Relaxed structures: ScAuOSe

One point defect at a time was put into ScAuOSe: Se-on-Au antisite (6-fold site); Se-on-Au antisite (2-fold site). The perfect cell has 32 atoms. Its lattice was held, and the atoms relaxed.

ScAuOSe (P21), relaxed in PBEsol:
{"group": "P2_1", "cell": {"a": 5.426, "b": 5.416, "c": 10.525, "beta": 90.15}, "sites": [["Au", "2a", 0.0025, 0.0089, 0.7642], ["Au", "2a", 0.3434, 0.7589, 0.9996], ["O", "2a", 0.2475, 0.7605, 0.4997], ["O", "2a", 0.2522, 0.2605, 0.5], ["Sc", "2a", 0.0006, 0.5106, 0.5846], ["Sc", "2a", 0.4996, 0.5104, 0.4144], ["Se", "2a", 0.3131, 0.8114, 0.2263], ["Se", "2a", 0.3182, 0.7061, 0.7727]]}

A neutral Se-on-Au antisite (6-fold site) in ScAuOSe (P21), 32-atom cell, spin-polarized, relaxed in PBEsol (doubtful: the cell, or its vacuum, may be too small for this result):
32
Lattice="-5.4253 5.4158 -0.0855 5.4253 5.4158 0.0855 5.5631 0 -10.439" pbc="T T T"
Au 1.915 4.12 -10.489
Se 3.654 1.05 -8.183
Se 7.517 4.335 -8.081
Se 1.81 4.365 -8.093
Se 3.912 6.405 -8.103
Au 5.568 8.094 -7.954
Se 5.571 2.695 -7.653
Sc 2.797 2.683 -6.114
Sc 5.476 5.298 -6.071
Sc 0.115 5.366 -6.147
Sc 2.779 8.005 -6.126
O -1.286 6.693 -5.331
O 1.422 9.403 -5.251
O 1.408 3.996 -5.224
O 1.452 6.67 -5.15
O 4.146 6.681 -5.213
O 6.859 6.696 -5.193
O 4.125 9.399 -5.235
O 4.1 4.008 -5.097
Sc -2.659 5.342 -4.451
Sc 0.046 2.628 -4.405
Sc 0.051 8.044 -4.408
Sc 2.765 5.347 -4.248
Au 0.113 5.199 -2.473
Se 1.841 3.573 -2.357
Au 5.302 5.564 -2.379
Se -1.567 6.863 -2.445
Se 3.575 7.201 -2.379
Se 1.544 9.312 -2.351
Au -1.774 6.639 -0.056
Au 2.073 3.926 0.003
Au 3.371 6.865 -0.012

A neutral Se-on-Au antisite (2-fold site) in ScAuOSe (P21), 32-atom cell, spin-polarized, relaxed in PBEsol (doubtful: a reported test of magnetic order or of stability may not show what is said of it):
32
Lattice="-5.4253 5.4158 -0.0855 5.4253 5.4158 0.0855 5.5631 0 -10.439" pbc="T T T"
Se 7.894 4.602 -10.365
Au 3.484 6.345 -10.421
Au 4.325 1.868 -10.274
Au 6.313 3.333 -8.971
Se 1.565 4.051 -8.17
Se 3.578 6.182 -8.013
Se 4.682 1.886 -7.866
Au 5.278 7.844 -7.942
Se 7.915 5.012 -7.699
Sc 2.637 2.553 -6.103
Sc -0.093 5.254 -6.143
Sc 2.692 8.033 -6.129
Sc 5.398 5.326 -6.043
O -1.454 6.599 -5.262
O 1.288 6.636 -5.288
O 1.287 3.939 -5.237
O 3.975 3.931 -5.206
O 6.654 3.886 -5.218
O 6.702 6.647 -5.058
O 4.019 6.665 -5.135
O 3.998 9.314 -5.101
Sc -2.83 5.235 -4.392
Sc -0.107 7.961 -4.396
Sc -0.062 2.599 -4.309
Sc 2.633 5.307 -4.349
Au -0.084 5.326 -2.467
Se 1.573 8.811 -2.424
Se 1.8 3.87 -2.275
Au 5.423 5.197 -2.345
Se -1.975 6.792 -2.348
Se 3.958 7.064 -2.145
Au 1.673 9.139 -0.024
